Relaxed structures: Ti2CuSn

In Ti2CuSn, every Sn atom was replaced by Ge, In or Pb. Each began in the structure of Ti2CuSn, and the atoms and the lattice relaxed within its symmetry.

Ti2CuSn (P4/mmm), relaxed in AM05 (VASP):
{"group": "P4/mmm", "cell": {"a": 3.915, "c": 4.183}, "sites": [["Cu", "1a", 0, 0, 0], ["Sn", "1c", 0.5, 0.5, 0], ["Ti", "2e", 0, 0.5, 0.5]]}

Ti2CuGe (P4/mmm), relaxed in PBEsol (our DFT code):
{"group": "P4/mmm", "cell": {"a": 3.896, "c": 3.781}, "sites": [["Cu", "1a", 0, 0, 0], ["Ge", "1c", 0.5, 0.5, 0], ["Ti", "2e", 0, 0.5, 0.5]]}

Ti2CuGe (P4/mmm), relaxed in HSE06 (our DFT code):
{"group": "P4/mmm", "cell": {"a": 3.97, "c": 3.746}, "sites": [["Cu", "1a", 0, 0, 0], ["Ge", "1c", 0.5, 0.5, 0], ["Ti", "2e", 0, 0.5, 0.5]]}

Ti2CuGe (P4/mmm), relaxed in HSE12s (our DFT code):
{"group": "P4/mmm", "cell": {"a": 3.975, "c": 3.747}, "sites": [["Cu", "1a", 0, 0, 0], ["Ge", "1c", 0.5, 0.5, 0], ["Ti", "2e", 0, 0.5, 0.5]]}

Ti2CuIn (P4/mmm), spin-polarized, relaxed in r2SCAN (our DFT code):
{"group": "P4/mmm", "cell": {"a": 3.962, "c": 4.25}, "sites": [["Cu", "1a", 0, 0, 0], ["In", "1c", 0.5, 0.5, 0], ["Ti", "2e", 0, 0.5, 0.5]]}

Ti2CuIn (P4/mmm), spin-polarized, relaxed in HSE06 (our DFT code):
{"group": "P4/mmm", "cell": {"a": 3.982, "c": 4.23}, "sites": [["Cu", "1a", 0, 0, 0], ["In", "1c", 0.5, 0.5, 0], ["Ti", "2e", 0, 0.5, 0.5]]}

Ti2CuIn (P4/mmm), spin-polarized, relaxed in HSE12s (our DFT code):
{"group": "P4/mmm", "cell": {"a": 3.931, "c": 4.372}, "sites": [["Cu", "1a", 0, 0, 0], ["In", "1c", 0.5, 0.5, 0], ["Ti", "2e", 0, 0.5, 0.5]]}

Ti2CuPb (P4/mmm), relaxed in PBEsol (our DFT code):
{"group": "P4/mmm", "cell": {"a": 3.989, "c": 4.184}, "sites": [["Cu", "1a", 0, 0, 0], ["Pb", "1c", 0.5, 0.5, 0], ["Ti", "2e", 0, 0.5, 0.5]]}

Ti2CuPb (P4/mmm), relaxed in AM05 (VASP):
{"group": "P4/mmm", "cell": {"a": 3.986, "c": 4.194}, "sites": [["Cu", "1a", 0, 0, 0], ["Pb", "1c", 0.5, 0.5, 0], ["Ti", "2e", 0, 0.5, 0.5]]}

Ti2CuPb (P4/mmm), relaxed in HSE06 (our DFT code):
{"group": "P4/mmm", "cell": {"a": 4.07, "c": 4.144}, "sites": [["Cu", "1a", 0, 0, 0], ["Pb", "1c", 0.5, 0.5, 0], ["Ti", "2e", 0, 0.5, 0.5]]}

Ti2CuPb (P4/mmm), relaxed in HSE12s (our DFT code):
{"group": "P4/mmm", "cell": {"a": 4.083, "c": 4.142}, "sites": [["Cu", "1a", 0, 0, 0], ["Pb", "1c", 0.5, 0.5, 0], ["Ti", "2e", 0, 0.5, 0.5]]}

Ti2CuGe (P4/mmm), held on the lattice of Ti2CuSn, relaxed in r2SCAN (our DFT code):
{"group": "P4/mmm", "cell": {"a": 3.972, "c": 4.165}, "sites": [["Cu", "1a", 0, 0, 0], ["Ge", "1c", 0.5, 0.5, 0], ["Ti", "2e", 0, 0.5, 0.5]]}

Ti2CuGe (P4/mmm), held on the lattice of Ti2CuSn, relaxed in PBEsol (our DFT code):
{"group": "P4/mmm", "cell": {"a": 3.92, "c": 4.166}, "sites": [["Cu", "1a", 0, 0, 0], ["Ge", "1c", 0.5, 0.5, 0], ["Ti", "2e", 0, 0.5, 0.5]]}

Ti2CuGe (P4/mmm), held on the lattice of Ti2CuSn, relaxed in HSE06 (our DFT code):
{"group": "P4/mmm", "cell": {"a": 3.988, "c": 4.15}, "sites": [["Cu", "1a", 0, 0, 0], ["Ge", "1c", 0.5, 0.5, 0], ["Ti", "2e", 0, 0.5, 0.5]]}

Ti2CuGe (P4/mmm), held on the lattice of Ti2CuSn, relaxed in HSE12s (our DFT code):
{"group": "P4/mmm", "cell": {"a": 4.03, "c": 4.098}, "sites": [["Cu", "1a", 0, 0, 0], ["Ge", "1c", 0.5, 0.5, 0], ["Ti", "2e", 0, 0.5, 0.5]]}
